Computed properties of Pt4S3Se5 (P3m1)

The starting structure is that of PtSe2 (P-3m1), with 3/8 of the Se replaced by S in one ordered arrangement.

The geometry is from PBE+D3(BJ) (VASP, 450 eV cutoff) under symmetry constraints.

Computing times, on virtual CPUs of a shared server
Method | k-points | One run
PBE+D3(BJ) (VASP) | 10×10×2 | 3.5 min on 2 CPUs
r2SCAN+rVV10 (VASP) | 10×10×2 | 18 min on 4 CPUs
One run is the wall time to compute the 12-atom cell from scratch, at fixed geometry with those k-points, plus any analysis of its bands, orbitals and charges, which differs between methods.

The density of states is a broadened average over interpolated bands, and can be 20% or more from the value at the Fermi level itself. The formation energy's elemental references include the S8 molecule. The k-mesh alone can make changes of about 3% in the density of states, so its trend here is hardly resolved.

Formation energy (eV/atom): PBE+D3(BJ) gives −0.401
Volume per atom (Å³): PBE+D3(BJ) gives 18.72
Density of states within 0.4 eV of E_F (states/eV per atom): PBE+D3(BJ) gives 0.21

It has no band gap in PBE+D3(BJ), and the states at the Fermi level are mainly Pt d and Se p. The tight-binding model GFN1-xTB has no result, as it relaxes the parent to another structure.

The crystal is trigonal (P3m1). Its primitive cell in POSCAR format:
Pt4S3Se5
1.0
-1.8501 3.2045 0
-1.8501 -3.2045 0
0 0 18.9494
S Se Pt
3 5 4
Direct
0.3333 0.6667 0.0651
0.3333 0.6667 0.3113
0.3333 0.6667 0.8189
0.6667 0.3333 0.1813
0.6667 0.3333 0.427
0.6667 0.3333 0.6885
0.3333 0.6667 0.566
0.6667 0.3333 0.935
0 0 0.0035
0 0 0.2498
0 0 0.4965
0 0 0.7571